Relaxed structures: ZnSe

In strained ZnSe, one Se atom in 18 was replaced by As, Sb or I. All runs used one cell of 36 atoms, in which the atoms and the lattice normal to the strained plane relaxed.

ZnSe (P63mc), under +2% of biaxial strain in the (0001) plane, relaxed in PBEsol (VASP):
{"group": "P6_3mc", "cell": {"a": 4.059, "c": 6.459}, "sites": [["Se", "2b", "1/3", "2/3", 0.3773], ["Zn", "2b", "1/3", "2/3", 0.9977]]}

As substituting for Se in ZnSe (P63mc), under +2% of biaxial strain in the (0001) plane, 1 in 18, spin-polarized, relaxed in PBEsol (VASP):
{"group": "R3m", "cell": {"a": 12.177, "c": 19.385}, "sites": [["As", "3a", 0, 0, 0.0142], ["Se", "3a", 0, 0, 0.348], ["Se", "3a", 0, 0, 0.681], ["Se", "9b", 0.2217, 0.4434, 0.8485], ["Se", "9b", 0.2221, 0.111, 0.847], ["Se", "9b", 0.2221, 0.4442, 0.1812], ["Se", "18c", 0.0006, 0.3334, 0.6815], ["Zn", "3a", 0, 0, 0.2212], ["Zn", "3a", 0, 0, 0.5543], ["Zn", "3a", 0, 0, 0.8912], ["Zn", "9b", 0.2158, 0.1079, 0.0547], ["Zn", "9b", 0.2219, 0.4439, 0.3876], ["Zn", "9b", 0.222, 0.444, 0.0544], ["Zn", "18c", 0.001, 0.3338, 0.5551]]}

Sb substituting for Se in ZnSe (P63mc), under +2% of biaxial strain in the (0001) plane, 1 in 18, spin-polarized, relaxed in PBEsol (VASP):
{"group": "R3m", "cell": {"a": 12.177, "c": 19.53}, "sites": [["Sb", "3a", 0, 0, 0.0142], ["Se", "3a", 0, 0, 0.3476], ["Se", "3a", 0, 0, 0.6804], ["Se", "9b", 0.221, 0.4419, 0.8503], ["Se", "9b", 0.2214, 0.4428, 0.512], ["Se", "9b", 0.2221, 0.4442, 0.181], ["Se", "18c", 0.0014, 0.3334, 0.3478], ["Zn", "3a", 0, 0, 0.2212], ["Zn", "3a", 0, 0, 0.5543], ["Zn", "3a", 0, 0, 0.8838], ["Zn", "9b", 0.2185, 0.4369, 0.7247], ["Zn", "9b", 0.2219, 0.4438, 0.3868], ["Zn", "9b", 0.2219, 0.111, 0.3884], ["Zn", "18c", 0.0018, 0.3335, 0.5554]]}

I substituting for Se in ZnSe (P63mc), under +2% of biaxial strain in the (0001) plane, 1 in 18, relaxed in PBEsol (VASP):
{"group": "R3m", "cell": {"a": 12.177, "c": 19.53}, "sites": [["I", "3a", 0, 0, 0.0144], ["Se", "3a", 0, 0, 0.3473], ["Se", "3a", 0, 0, 0.6822], ["Se", "9b", 0.2203, 0.4407, 0.5136], ["Se", "9b", 0.2212, 0.1106, 0.5152], ["Se", "9b", 0.2215, 0.4431, 0.8499], ["Se", "18c", 0.0011, 0.3312, 0.3476], ["Zn", "3a", 0, 0, 0.2209], ["Zn", "3a", 0, 0, 0.5559], ["Zn", "3a", 0, 0, 0.8701], ["Zn", "9b", 0.2088, 0.4175, 0.7265], ["Zn", "9b", 0.22, 0.11, 0.3894], ["Zn", "9b", 0.2218, 0.4437, 0.3871], ["Zn", "18c", 0.0014, 0.3345, 0.2214]]}
